Relaxed structures: As

In pure As, every As atom was replaced by Ge, Sn or Bi. Each began in the structure of As, and the atoms and the lattice relaxed within its symmetry.

As (Pm-3m), unstable to distortion according to a learned potential, relaxed in rSCAN (GPAW):
{"group": "Pm-3m", "cell": {"a": 2.705}, "sites": [["As", "1a", 0, 0, 0]]}

Ge (Pm-3m), relaxed in PBE (VASP):
{"group": "Pm-3m", "cell": {"a": 2.71}, "sites": [["Ge", "1a", 0, 0, 0]]}
